Relaxed structures: BaAg2SiSTe3

In BaAg2SiSTe3, one Si atom in 4 was replaced by B or Sb. All runs used one cell of 32 atoms, in which the atoms and the lattice relaxed.

B substituting for Si in BaAg2SiSTe3 (Cm), 1 in 4, relaxed in r2SCAN:
32
Lattice="-0.4513 0 -10.1793 0 -10.4426 0 -8.5953 -5.2213 5.1197" pbc="T T T"
Ba -2.677 -5.221 -7.796
Te -1.281 -8.408 -7.502
Te -1.281 -2.034 -7.502
Si -2.758 -10.443 -7.395
S -4.02 -10.443 -5.694
Ag -8.863 -13.111 -5.003
Ag -4.838 -12.925 -4.955
Ag -4.838 -7.96 -4.955
Ag -8.863 -7.774 -5.003
Te -3.853 -5.221 -4.429
Te -8.133 -10.443 -4.269
Ba -2.674 -10.443 -2.752
Ba -6.868 -5.221 -2.586
Te -5.698 -12.352 -2.394
Te -5.698 -8.533 -2.394
Te -1.078 -7.288 -2.414
Te -1.078 -3.154 -2.414
B -6.977 -10.443 -2.253
Si -2.516 -5.221 -2.3
S -7.997 -10.443 -0.671
S -3.751 -5.221 -0.576
Ag -4.518 -7.73 -0.028
Ag -4.518 -2.713 -0.028
Ag -8.664 -12.838 0.051
Ag -8.664 -8.048 0.051
Te -3.636 -10.443 0.647
Te -8.101 -5.221 0.734
Ba -6.716 -10.443 2.432
Te -5.239 -7.258 2.66
Te -5.239 -3.185 2.66
Si -6.703 -5.221 2.828
S -7.835 -5.221 4.609

B substituting for Si in BaAg2SiSTe3 (Cm), 1 in 4, relaxed in PBEsol:
32
Lattice="-0.4073 0 -10.0449 0 -10.284 0 -8.431 -5.142 5.082" pbc="T T T"
Ba -2.63 -5.142 -7.699
Te -1.203 -8.249 -7.408
Te -1.203 -2.035 -7.408
Si -2.674 -10.284 -7.277
S -3.954 -10.284 -5.573
Ag -8.602 -12.926 -4.913
Ag -4.698 -12.712 -4.875
Ag -4.698 -7.856 -4.875
Ag -8.602 -7.642 -4.913
Te -3.789 -5.142 -4.396
Te -7.973 -10.284 -4.184
Ba -2.629 -10.284 -2.679
Ba -6.723 -5.142 -2.526
Te -1.025 -7.213 -2.389
Te -1.025 -3.071 -2.389
Te -5.582 -12.187 -2.347
Te -5.582 -8.381 -2.347
Si -2.451 -5.142 -2.271
B -6.821 -10.284 -2.194
S -7.813 -10.284 -0.6
S -3.706 -5.142 -0.547
Ag -4.404 -7.594 -0.016
Ag -4.404 -2.69 -0.016
Ag -8.433 -12.64 0.082
Ag -8.433 -7.928 0.082
Te -3.61 -10.284 0.642
Te -7.988 -5.142 0.723
Ba -6.596 -10.284 2.455
Te -5.132 -13.393 2.634
Te -5.132 -7.175 2.634
Si -6.589 -5.142 2.812
S -7.737 -5.142 4.595

B substituting for Si in BaAg2SiSTe3 (Cm), 1 in 4, relaxed in HSE06:
32
Lattice="-0.4218 0 -10.1531 0 -10.3878 0 -8.7485 -5.1939 5.1382" pbc="T T T"
Ba -2.743 -5.194 -7.76
Te -1.287 -8.363 -7.499
Te -1.287 -2.025 -7.499
Si -2.76 -10.388 -7.37
S -3.973 -10.388 -5.64
Ag -9.03 -13.055 -4.978
Ag -4.843 -12.84 -4.953
Ag -4.843 -7.936 -4.953
Ag -9.03 -7.721 -4.978
Te -3.924 -5.194 -4.371
Te -8.288 -10.388 -4.16
Ba -2.716 -10.388 -2.699
Ba -6.988 -5.194 -2.541
Te -5.778 -12.278 -2.397
Te -5.778 -8.498 -2.397
Te -1.098 -7.244 -2.422
Te -1.098 -3.144 -2.422
Si -2.54 -5.194 -2.284
B -7.05 -10.388 -2.212
S -8.006 -10.388 -0.595
S -3.747 -5.194 -0.546
Ag -4.594 -7.673 -0.037
Ag -4.594 -2.715 -0.037
Ag -8.827 -12.744 0.061
Ag -8.827 -8.032 0.061
Te -3.737 -10.388 0.697
Te -8.264 -5.194 0.791
Ba -6.856 -10.388 2.474
Te -5.349 -7.22 2.654
Te -5.349 -3.168 2.654
Si -6.812 -5.194 2.838
S -7.905 -5.194 4.641

Sb substituting for Si in BaAg2SiSTe3 (Cm), 1 in 4, relaxed in r2SCAN:
32
Lattice="-0.2598 0 -10.2243 0 -10.5421 0 -9.0249 -5.271 5.3406" pbc="T T T"
Te -1.27 -8.503 -7.623
Te -1.27 -2.039 -7.623
Ba -2.634 -5.271 -7.509
Si -2.741 -10.542 -7.425
S -3.817 -10.542 -5.603
S -8.263 -5.271 -5.388
Ag -4.486 -7.99 -5.192
Ag -4.486 -2.552 -5.192
Ag -0.417 -7.839 -5.048
Ag -0.417 -2.703 -5.048
Ag -9.185 -13.383 -4.862
Ag -9.185 -7.701 -4.862
Te -8.629 -10.542 -4.205
Te -4.069 -5.271 -4.157
Te -5.451 -12.828 -2.554
Ba -2.649 -10.542 -2.589
Te -5.451 -8.257 -2.554
Te -1.129 -7.361 -2.373
Te -1.129 -3.181 -2.373
Ba -7.218 -5.271 -2.345
Si -2.528 -5.271 -2.126
Sb -7.088 -10.542 -1.892
S -3.548 -5.271 -0.286
S -8.89 -10.542 -0.124
Ag -4.494 -7.715 0.022
Ag -4.494 -2.827 0.022
Te -3.983 -10.542 0.774
Te -8.505 -5.271 0.999
Ba -7.178 -10.542 2.617
Te -5.536 -13.741 2.667
Te -5.536 -7.343 2.667
Si -6.954 -5.271 2.99

Sb substituting for Si in BaAg2SiSTe3 (Cm), 1 in 4, relaxed in PBEsol:
32
Lattice="-0.0194 0 -10.008 0 -10.3279 0 -8.9639 -5.164 5.4382" pbc="T T T"
Te -1.077 -8.293 -7.551
Te -1.077 -2.035 -7.551
Si -2.524 -10.328 -7.247
Ba -2.437 -5.164 -7.171
S -3.54 -10.328 -5.377
Ag -4.143 -7.839 -5.045
Ag -0.357 -7.651 -4.983
S -7.771 -5.164 -4.968
Ag -0.357 -2.677 -4.983
Ag -4.143 -2.489 -5.045
Ag -8.723 -13.155 -4.578
Ag -8.723 -7.501 -4.578
Te -4.061 -5.164 -3.944
Te -8.49 -10.328 -3.829
Te -5.328 -12.613 -2.514
Te -5.328 -8.043 -2.514
Ba -2.637 -10.328 -2.37
Te -1.053 -7.261 -2.329
Te -1.053 -3.067 -2.329
Si -2.419 -5.164 -2
Ba -7.029 -5.164 -1.903
Sb -6.849 -10.328 -1.582
S -3.415 -5.164 -0.138
Ag -4.375 -7.533 0.028
Ag -4.375 -2.795 0.028
S -8.683 -10.328 0.174
Te -4.138 -10.328 0.837
Te -8.557 -5.164 1.266
Te -5.461 -13.424 2.633
Te -5.461 -7.232 2.633
Ba -7.113 -10.328 2.908
Si -6.842 -5.164 3.11

Sb substituting for Si in BaAg2SiSTe3 (Cm), 1 in 4, relaxed in HSE06:
32
Lattice="-0.3104 0 -10.2207 0 -10.4801 0 -9.1494 -5.2401 5.2973" pbc="T T T"
Te -1.327 -8.457 -7.635
Te -1.327 -2.023 -7.635
Ba -2.702 -5.24 -7.492
Si -2.802 -10.48 -7.431
S -3.84 -10.48 -5.591
S -8.398 -5.24 -5.419
Ag -4.657 -12.979 -5.205
Ag -4.657 -7.981 -5.205
Ag -0.393 -7.812 -5.075
Ag -0.393 -2.668 -5.075
Ag -9.404 -13.316 -4.944
Ag -9.404 -7.644 -4.944
Te -8.798 -10.48 -4.255
Te -4.17 -5.24 -4.11
Ba -2.733 -10.48 -2.599
Te -5.557 -12.762 -2.54
Te -5.557 -8.198 -2.54
Te -1.178 -7.315 -2.408
Ba -7.392 -5.24 -2.406
Te -1.178 -3.165 -2.408
Si -2.577 -5.24 -2.137
Sb -7.218 -10.48 -1.982
S -3.531 -5.24 -0.264
S -8.969 -10.48 -0.192
Ag -4.547 -7.648 0.019
Ag -4.547 -2.832 0.019
Te -4.033 -10.48 0.804
Te -8.617 -5.24 0.991
Ba -7.331 -10.48 2.549
Te -5.629 -13.657 2.653
Te -5.629 -7.303 2.653
Si -7.043 -5.24 2.958
